Trigonal VZr2S3Se3 from first principles

This crystal was derived from HfZr2S3Se3 (R3; itself made from ZrSSe by substitution) by replacing Hf by V.

VASP relaxed the cell in r2SCAN+D3(BJ), with PBE PAW potentials (S, V_sv, Se, Zr_sv), a 500 eV cutoff, Gaussian smearing of 0.1 eV. A copy was also relaxed with rev-vdW-DF2 (VASP).

Computing times, on virtual CPUs of a shared Intel Xeon server
Method | k-points | One run
r2SCAN+D3(BJ) (VASP) | 6×6×6 | 5.6 min on 8 CPUs
rev-vdW-DF2 (VASP) | 6×6×6 | 3.1 min on 8 CPUs
r2SCAN+rVV10 (VASP) | 6×6×6 | 8.4 min on 6 CPUs
One run is the wall time to compute the 9-atom cell from scratch, at fixed geometry with those k-points, plus any analysis of its bands, orbitals and charges, which differs between methods.

r2SCAN+D3(BJ) tends to overstate a metal's moments. The formation energy's elemental references include the S8 molecule. Optical values are for the mean permittivity over polarisations, from direct transitions, broadened by 0.1 eV or more, and lack excitons, local fields and phonons. They have a k-mesh of their own (8×8×8), which can leave them a few per cent off. Where d or f shells are partly filled, semilocal DFT can put their empty levels several eV too low, or make an insulator a metal, and the spectrum is then far off. The spins were started parallel, and another order may lie lower.

The crystal is trigonal (R3). Its primitive cell in extended XYZ format, in Å:
9
Lattice="3.1201 -1.8014 5.9391 0 3.6028 5.9391 -3.1201 -1.8014 5.9391" pbc="T T T"
S -0.982 -1.911 7.393
S 2.146 0.105 7.393
S -1.164 1.806 7.393
Se 0.997 1.738 10.339
Se 1.006 -1.733 10.339
Se -2.003 -0.005 10.339
Zr 0 0 0.112
Zr 0 0 6.067
V 0 0 11.894

Property | Method and value
Formation energy (eV/atom) | r2SCAN+D3(BJ) gives −1.406, rev-vdW-DF2 gives −1.257
Spin moment per atom (μB) | r2SCAN+D3(BJ) gives 0.12, rev-vdW-DF2 gives 0.12
Volume per atom (Å³) | r2SCAN+D3(BJ) gives 22.25, rev-vdW-DF2 gives 21.90
Reflectance at 589 nm (%) | r2SCAN+D3(BJ) gives 37.5, rev-vdW-DF2 gives 34.8

It has no band gap in r2SCAN+D3(BJ), and the states at the Fermi level are mainly V d. The hybrid HSE06+D3(BJ) in the program VASP has no result, as it failed a test of convergence.